Relaxed structures: Cd2Zn3S3Te2

Films of Cd2Zn3S3Te2 with (11-20) faces were cut to different thicknesses. Each has the bulk's composition, and bare surfaces. Indices refer to the conventional cell of the ordered crystal (R3m). The in-plane lattice was held at the bulk's, and all atoms relaxed.

The (11-20) surface of Cd2Zn3S3Te2 (R3m), 4.1 Å film, relaxed in PBEsol (VASP):
20
Lattice="17.1924 0 0 -0.9767 7.0301 0 0 0 15.0489" pbc="T T F"
Te 15.311 5.47 5.929
Te 9.384 0.268 6.129
S 5.414 2.08 6.36
S 2.073 3.742 6.635
S 12.398 2.817 6.663
Cd 6.849 0.254 7.19
Zn 3.339 1.963 7.232
Zn 13.125 4.901 7.154
Zn 10.262 2.395 7.271
Cd -0.315 3.643 7.261
Cd 0.173 0.128 7.788
Zn 2.851 5.478 7.817
Zn 9.773 5.91 7.778
Zn 13.614 1.386 7.895
Cd 6.361 3.769 7.859
S 2.562 0.227 8.414
S 11.909 6.332 8.386
S 4.926 5.595 8.689
Te 8.895 3.783 8.92
Te 15.799 1.955 9.12

The (11-20) surface of Cd2Zn3S3Te2 (R3m), 6.1 Å film, relaxed in PBEsol (VASP):
30
Lattice="17.1924 0 0 -0.9767 7.0301 0 0 0 17.0978" pbc="T T F"
Te 15.285 5.854 6.043
Te 8.58 7.007 6.209
S 5.414 2.06 6.382
S 12.487 2.818 6.587
S 2.252 3.899 6.593
Cd -0.195 3.84 6.72
Cd 6.896 0.163 6.867
Zn 10.327 2.304 6.904
Zn 13.075 4.965 7.043
Zn 3.277 1.929 7.085
S 2.567 0.264 8.549
Zn 13.23 1.791 8.549
Te 15.84 2.139 8.549
Cd 6.07 3.209 8.549
Te 8.87 3.652 8.549
Zn 2.715 5.117 8.549
S 5.025 5.532 8.549
Zn 9.535 6.202 8.549
S 11.927 6.372 8.549
Cd 16.228 6.769 8.549
Zn 3.277 1.929 10.013
Zn 13.075 4.965 10.055
Cd 6.896 0.163 10.231
Zn 10.327 2.304 10.194
Cd -0.195 3.84 10.378
S 12.487 2.818 10.511
S 2.252 3.899 10.504
S 5.414 2.06 10.716
Te 8.58 7.007 10.889
Te 15.285 5.854 11.055

The (11-20) surface of Cd2Zn3S3Te2 (R3m), 8.2 Å film, relaxed in PBEsol (VASP):
40
Lattice="17.1924 0 0 -0.9767 7.0301 0 0 0 19.1467" pbc="T T F"
Te 15.263 5.744 5.845
Te 9.507 0.062 6.103
S 5.431 2.066 6.365
S 12.522 2.837 6.704
S 2.213 3.864 6.687
Cd -0.245 3.838 6.845
Cd 6.902 0.197 7.008
Zn 10.36 2.298 6.991
Zn 13.144 4.991 7.142
Zn 3.347 1.957 7.216
Cd -0.82 6.866 8.144
Zn 9.596 6.185 8.309
Cd 6.174 3.319 8.395
Zn 2.688 5.149 8.537
S 2.629 0.301 8.62
Zn 13.257 1.748 8.595
Te 8.958 3.675 8.629
S 4.996 5.549 8.625
S 11.933 6.377 8.573
Te 15.87 2.105 8.668
Te 9.446 0.159 10.517
S 5.484 2.034 10.521
S 2.14 3.816 10.527
Te 15.382 5.62 10.478
Zn 3.176 1.634 10.61
S 12.421 2.862 10.574
Zn 12.768 5.264 10.552
Zn 10.084 2.67 10.838
Cd 5.686 6.834 10.751
Cd -0.332 3.351 11.003
Zn 2.859 5.472 11.93
Zn 13.632 1.476 12.005
Cd 6.414 3.713 12.139
Zn 9.872 5.813 12.156
Cd 0.243 0.323 12.302
S 12.034 6.353 12.442
S 2.702 0.349 12.46
S 4.943 5.581 12.781
Te 9.018 3.577 13.044
Te 15.751 2.229 13.302
